Crystal record: AlGa2As2Sb (P1)

AlGa2As2Sb was modelled from Ga3As2Sb (Imm2; itself made from GaAs by substitution) by replacing 33.3% of the Ga by Al in an ordered pattern.

PBE: plane-wave DFT (GPAW), gave the structure
PET-OMat-S+D3(BJ): machine-learned potential, relaxed for itself

Computing times, on virtual CPUs of a shared server
Method | k-points | One run
PBE (GPAW) | 4×4×4 | 5.5 min on 4 CPUs
PET-OMat-S+D3(BJ) | n/a | under 1 s on 1 CPU
One run is the wall time to compute the 12-atom cell from scratch, at fixed geometry with those k-points, plus any analysis of its bands, orbitals and charges, which differs between methods.

The crystal is triclinic (P1). Its primitive cell in extended XYZ format, in Å:
12
Lattice="4.1797 -0.0029 -5.9072 4.1795 0.0029 5.9071 2.0897 -6.2624 2.9504" pbc="T T T"
Al 4.18 -4.065 0.074
Al 4.175 0.002 5.752
Ga 8.356 -4.077 0.058
Ga 4.183 -0.002 -0.115
Ga 6.265 -2.192 -2.89
Ga 6.275 -2.187 3.012
As 2.095 -4.157 1.467
As 6.265 -4.158 1.472
As 4.181 -2.103 4.425
As 4.18 -2.115 -1.467
Sb 2.078 -0.002 1.479
Sb 8.371 -6.254 4.437

Band gap (eV): PBE gives 0.29
Formation energy (eV/atom): PBE gives −0.299, PET-OMat-S+D3(BJ) gives −0.227
Volume per atom (Å³): PBE gives 25.78, PET-OMat-S+D3(BJ) gives 24.79
Bulk modulus (GPa): PET-OMat-S+D3(BJ) gives 62

The PBE gap is so narrow that the bands may be crossed or inverted.

At 0 K, PET-OMat-S+D3(BJ) finds no imaginary vibration at the zone centre. Its PBE energy of mixing from Ga3As2Sb and Al3As2Sb in the Imm2 structure is +5 meV/atom.